Computed properties of Ba5Te3SSe (Cm)

Ba5Te3SSe was built from Sr5S4Se (C2/m) by replacing 75% of the S by Te in an ordered pattern, then replacing Sr by Ba.

How was it computed?
We optimised the atoms and lattice with plane-wave HSE06 in our DFT code, keeping the symmetry. For comparison we relaxed it with r2SCAN (our DFT code).

Computing times, on virtual CPUs of a shared AMD EPYC server
Method | k-points | One run
HSE06 (our DFT code) | 4×4×4 | 2.3 min on 4 CPUs
r2SCAN (our DFT code) | 6×6×6 | 3.6 min on 2 CPUs
GLLB-SC (GPAW) | 6×6×6 | not given
One run is the wall time to compute the 10-atom cell from scratch, at fixed geometry with those k-points, plus any analysis of its bands, orbitals and charges, which differs between methods. Semilocal runs correct the energies, forces and stresses of HSE06 (our DFT code) for a coarse k-mesh, and a single run's time leaves them out.

Spin-orbit coupling is left out of the properties listed below, though the crystal holds Te. The formation energy's elemental references include the S8 molecule. The HSE06 k-mesh is coarse, which can put its gap about 0.05 eV off.

Where are the atoms?
{"space_group": "Cm (No. 8)", "abc_angstrom": [16.084, 4.812, 11.85], "angles": [90, 119.46, 90], "sites": [["Te", "2a", 0.7991, 0, 0.6959], ["Te", "2a", 0.201, 0, 0.298], ["Te", "2a", 0.5988, 0, 0.9058], ["S", "2a", 0.3992, 0, 0.1022], ["Se", "2a", 0.002, 0, 0.4982], ["Ba", "2a", 0.9905, 0, 0.0084], ["Ba", "2a", 0.8112, 0, 0.1992], ["Ba", "2a", 0.2018, 0, 0.8046], ["Ba", "2a", 0.5901, 0, 0.3934], ["Ba", "2a", 0.4063, 0, 0.5944]]}

What does the calculation predict?
Band gap (eV): HSE06 gives 2.36, r2SCAN gives 1.99
Formation energy (eV/atom): HSE06 gives −2.127, r2SCAN gives −2.214
Volume per atom (Å³): HSE06 gives 39.93, r2SCAN gives 40.23

In HSE06 the gap is indirect. GLLB-SC in the program GPAW disagrees on the band gap, giving 3.33 eV. The hybrid DD-RSH-CAM+SOC in our DFT code has no result, as it needs a permittivity, and no sound one was reached.

What is known of its stability?
At 0 K, HSE06 finds no imaginary vibration at the zone centre.